Relaxed structures: Zr2PtPd

In Zr2PtPd, every Zr atom was replaced by Hf or Ta. Each began in the structure of Zr2PtPd, and the atoms and the lattice relaxed within its symmetry.

Zr2PtPd (Amm2), relaxed in PBEsol (our DFT code):
{"group": "Amm2", "cell": {"a": 4.291, "b": 3.368, "c": 10.3}, "sites": [["Pd", "2a", 0, 0, 0.7315], ["Pt", "2b", 0.5, 0, 0.5516], ["Zr", "2a", 0, 0, 0.0005], ["Zr", "2b", 0.5, 0, 0.2828]]}

Zr2PtPd (Amm2), relaxed in BEEF-vdW (VASP):
{"group": "Amm2", "cell": {"a": 4.375, "b": 3.41, "c": 10.453}, "sites": [["Pd", "2a", 0, 0, 0.732], ["Pt", "2b", 0.5, 0, 0.5509], ["Zr", "2a", 0, 0, 0.0003], ["Zr", "2b", 0.5, 0, 0.2832]]}

Zr2PtPd (Amm2), relaxed in r2SCAN+SOC (our DFT code):
{"group": "Amm2", "cell": {"a": 4.297, "b": 3.413, "c": 10.391}, "sites": [["Pd", "2a", 0, 0, 0.7322], ["Pt", "2b", 0.5, 0, 0.5508], ["Zr", "2a", 0, 0, 0.0012], ["Zr", "2b", 0.5, 0, 0.2823]]}

Zr2PtPd (Amm2), relaxed in HISS (our DFT code):
{"group": "Amm2", "cell": {"a": 4.32, "b": 3.357, "c": 10.416}, "sites": [["Pd", "2a", 0, 0, 0.731], ["Pt", "2b", 0.5, 0, 0.552], ["Zr", "2a", 0, 0, 0.0012], ["Zr", "2b", 0.5, 0, 0.2822]]}

Zr2PtPd (Amm2), relaxed in HSE06 (our DFT code):
{"group": "Amm2", "cell": {"a": 4.316, "b": 3.374, "c": 10.399}, "sites": [["Pd", "2a", 0, 0, 0.7314], ["Pt", "2b", 0.5, 0, 0.5517], ["Zr", "2a", 0, 0, 0.0011], ["Zr", "2b", 0.5, 0, 0.2822]]}

Zr2PtPd (Amm2), relaxed in vdW-DF2 (SIESTA):
{"group": "Amm2", "cell": {"a": 4.42, "b": 3.517, "c": 10.649}, "sites": [["Pd", "2a", 0, 0, 0.7351], ["Pt", "2b", 0.5, 0, 0.5474], ["Zr", "2a", 0, 0, 0.001], ["Zr", "2b", 0.5, 0, 0.2829]]}

Hf2PtPd (Amm2), relaxed in PBEsol (our DFT code):
{"group": "Amm2", "cell": {"a": 4.291, "b": 3.319, "c": 10.232}, "sites": [["Hf", "2a", 0, 0, 0.9994], ["Hf", "2b", 0.5, 0, 0.2838], ["Pd", "2a", 0, 0, 0.7318], ["Pt", "2b", 0.5, 0, 0.5514]]}

Hf2PtPd (Amm2), relaxed in BEEF-vdW (VASP):
{"group": "Amm2", "cell": {"a": 4.365, "b": 3.351, "c": 10.364}, "sites": [["Hf", "2a", 0, 0, 0.9991], ["Hf", "2b", 0.5, 0, 0.2844], ["Pd", "2a", 0, 0, 0.7324], ["Pt", "2b", 0.5, 0, 0.5505]]}

Hf2PtPd (Amm2), relaxed in r2SCAN+SOC (our DFT code):
{"group": "Amm2", "cell": {"a": 4.3, "b": 3.345, "c": 10.298}, "sites": [["Hf", "2a", 0, 0, 0.9999], ["Hf", "2b", 0.5, 0, 0.2834], ["Pd", "2a", 0, 0, 0.7324], ["Pt", "2b", 0.5, 0, 0.5507]]}

Hf2PtPd (Amm2), relaxed in HISS (our DFT code):
{"group": "Amm2", "cell": {"a": 4.352, "b": 3.294, "c": 10.328}, "sites": [["Hf", "2a", 0, 0, 0.9997], ["Hf", "2b", 0.5, 0, 0.2835], ["Pd", "2a", 0, 0, 0.7308], ["Pt", "2b", 0.5, 0, 0.5525]]}

Hf2PtPd (Amm2), relaxed in HSE06 (our DFT code):
{"group": "Amm2", "cell": {"a": 4.335, "b": 3.32, "c": 10.337}, "sites": [["Hf", "2a", 0, 0, 0.9998], ["Hf", "2b", 0.5, 0, 0.2833], ["Pd", "2a", 0, 0, 0.7313], ["Pt", "2b", 0.5, 0, 0.5519]]}

Hf2PtPd (Amm2), relaxed in vdW-DF2 (SIESTA):
{"group": "Amm2", "cell": {"a": 4.4, "b": 3.46, "c": 10.547}, "sites": [["Hf", "2a", 0, 0, 0.9999], ["Hf", "2b", 0.5, 0, 0.2839], ["Pd", "2a", 0, 0, 0.7355], ["Pt", "2b", 0.5, 0, 0.5472]]}

Ta2PtPd (Amm2), unstable to distortion according to a learned potential, relaxed in PBEsol (our DFT code):
{"group": "Amm2", "cell": {"a": 4.432, "b": 2.778, "c": 10.5}, "sites": [["Pd", "2a", 0, 0, 0.7186], ["Pt", "2b", 0.5, 0, 0.5658], ["Ta", "2a", 0, 0, 0.9808], ["Ta", "2b", 0.5, 0, 0.3013]]}

Ta2PtPd (Amm2), unstable to distortion according to a learned potential, relaxed in BEEF-vdW (VASP):
{"group": "Amm2", "cell": {"a": 4.485, "b": 2.813, "c": 10.698}, "sites": [["Pd", "2a", 0, 0, 0.7178], ["Pt", "2b", 0.5, 0, 0.5663], ["Ta", "2a", 0, 0, 0.9788], ["Ta", "2b", 0.5, 0, 0.3035]]}

Ta2PtPd (Amm2), unstable to distortion according to a learned potential, relaxed in r2SCAN+SOC (our DFT code):
{"group": "Amm2", "cell": {"a": 4.503, "b": 2.793, "c": 10.446}, "sites": [["Pd", "2a", 0, 0, 0.7209], ["Pt", "2b", 0.5, 0, 0.5634], ["Ta", "2a", 0, 0, 0.9834], ["Ta", "2b", 0.5, 0, 0.2987]]}

Ta2PtPd (Amm2), unstable to distortion according to a learned potential, relaxed in HISS (our DFT code):
{"group": "Amm2", "cell": {"a": 4.557, "b": 2.787, "c": 10.289}, "sites": [["Pd", "2a", 0, 0, 0.7256], ["Pt", "2b", 0.5, 0, 0.5585], ["Ta", "2a", 0, 0, 0.988], ["Ta", "2b", 0.5, 0, 0.2944]]}

Ta2PtPd (Amm2), unstable to distortion according to a learned potential, relaxed in HSE06 (our DFT code):
{"group": "Amm2", "cell": {"a": 4.54, "b": 2.788, "c": 10.373}, "sites": [["Pd", "2a", 0, 0, 0.7234], ["Pt", "2b", 0.5, 0, 0.5609], ["Ta", "2a", 0, 0, 0.9863], ["Ta", "2b", 0.5, 0, 0.2958]]}

Ta2PtPd (Amm2), unstable to distortion according to a learned potential, relaxed in vdW-DF2 (SIESTA):
{"group": "Amm2", "cell": {"a": 4.557, "b": 2.862, "c": 10.949}, "sites": [["Pd", "2a", 0, 0, 0.7192], ["Pt", "2b", 0.5, 0, 0.5652], ["Ta", "2a", 0, 0, 0.9777], ["Ta", "2b", 0.5, 0, 0.3043]]}

Ta2PtPd (Amm2), held on the lattice of Zr2PtPd, relaxed in r2SCAN (our DFT code):
{"group": "Amm2", "cell": {"a": 4.305, "b": 3.407, "c": 10.4}, "sites": [["Pd", "2a", 0, 0, 0.7265], ["Pt", "2b", 0.5, 0, 0.5558], ["Ta", "2a", 0, 0, 0.9942], ["Ta", "2b", 0.5, 0, 0.29]]}

Ta2PtPd (Amm2), held on the lattice of Zr2PtPd, relaxed in PBEsol (our DFT code):
{"group": "Amm2", "cell": {"a": 4.291, "b": 3.368, "c": 10.299}, "sites": [["Pd", "2a", 0, 0, 0.7247], ["Pt", "2b", 0.5, 0, 0.5591], ["Ta", "2a", 0, 0, 0.9922], ["Ta", "2b", 0.5, 0, 0.2905]]}

Ta2PtPd (Amm2), held on the lattice of Zr2PtPd, relaxed in BEEF-vdW (VASP):
{"group": "Amm2", "cell": {"a": 4.375, "b": 3.409, "c": 10.453}, "sites": [["Pd", "2a", 0, 0, 0.7247], ["Pt", "2b", 0.5, 0, 0.5577], ["Ta", "2a", 0, 0, 0.9903], ["Ta", "2b", 0.5, 0, 0.2937]]}

Ta2PtPd (Amm2), held on the lattice of Zr2PtPd, relaxed in r2SCAN+SOC (our DFT code):
{"group": "Amm2", "cell": {"a": 4.296, "b": 3.413, "c": 10.392}, "sites": [["Pd", "2a", 0, 0, 0.7275], ["Pt", "2b", 0.5, 0, 0.555], ["Ta", "2a", 0, 0, 0.9959], ["Ta", "2b", 0.5, 0, 0.2881]]}

Ta2PtPd (Amm2), held on the lattice of Zr2PtPd, relaxed in HISS (our DFT code):
{"group": "Amm2", "cell": {"a": 4.32, "b": 3.357, "c": 10.417}, "sites": [["Pd", "2a", 0, 0, 0.7263], ["Pt", "2b", 0.5, 0, 0.554], ["Ta", "2a", 0, 0, 0.9931], ["Ta", "2b", 0.5, 0, 0.293]]}

Ta2PtPd (Amm2), held on the lattice of Zr2PtPd, relaxed in HSE06 (our DFT code):
{"group": "Amm2", "cell": {"a": 4.315, "b": 3.375, "c": 10.399}, "sites": [["Pd", "2a", 0, 0, 0.726], ["Pt", "2b", 0.5, 0, 0.5555], ["Ta", "2a", 0, 0, 0.9931], ["Ta", "2b", 0.5, 0, 0.2918]]}

Ta2PtPd (Amm2), held on the lattice of Zr2PtPd, relaxed in vdW-DF2 (SIESTA):
{"group": "Amm2", "cell": {"a": 4.42, "b": 3.517, "c": 10.651}, "sites": [["Pd", "2a", 0, 0, 0.7304], ["Pt", "2b", 0.5, 0, 0.5485], ["Ta", "2a", 0, 0, 0.9935], ["Ta", "2b", 0.5, 0, 0.294]]}
